Computed properties of YInSc3AlN6 (Cm)

This crystal was built from Y2Sc3AlN6 (Cm; itself made from ScN by substitution) by replacing 50% of the Y by In in an ordered pattern.

The geometry is from PBEsol (VASP, 520 eV cutoff) under symmetry constraints. Single-point runs followed with TPSS (VASP). Values from the machine-learned potential PET-OMat-S follow a separate relaxation.

Computing times, on virtual CPUs of a shared server
Method | k-points | One run
PBEsol (VASP) | 8×8×8 | 2.9 min on 8 CPUs
TPSS (VASP) | 8×8×8 | 5.1 min on 8 CPUs
PET-OMat-S | n/a | under 1 s on 1 CPU
One run is the wall time to compute the 12-atom cell from scratch, at fixed geometry with those k-points, plus any analysis of its bands, orbitals and charges, which differs between methods.

data_YInSc3AlN6
_symmetry_space_group_name_H-M 'Cm'
_symmetry_Int_Tables_number 8
_cell_length_a 10.455
_cell_length_b 3.183
_cell_length_c 9.219
_cell_angle_alpha 90
_cell_angle_beta 115.27
_cell_angle_gamma 90
loop_
_atom_site_label
_atom_site_fract_x
_atom_site_fract_y
_atom_site_fract_z
N1 0.3349 0 0.4219
N2 0.9762 0 0.7289
N3 0.3346 0 0.9279
N4 0.6756 0 0.0965
N5 0.0029 0 0.2647
N6 0.6758 0 0.5805
Al1 0.3313 0 0.6418
Sc1 0.6679 0 0.3361
Sc2 0.002 0 0.4968
Sc3 0.3355 0 0.174
In1 0.9983 0 0.0009
Y1 0.665 0 0.8301

At 0 K, PET-OMat-S finds no imaginary vibration in a supercell of 24 atoms. Its PBEsol energy of mixing from Y2Sc3AlN6 and In2Sc3AlN6 in the Cm structure is −5 meV/atom.

Band gap (eV): PBEsol gives 0.80, TPSS gives 0.91
Formation energy (eV/atom): PBEsol gives −1.469, PET-OMat-S gives −1.359
Volume per atom (Å³): PBEsol gives 11.56, PET-OMat-S gives 11.94
Bulk modulus (GPa): PET-OMat-S gives 164

In PBEsol the gap is indirect; the valence edge is mainly N p; the conduction edge is mainly Sc d.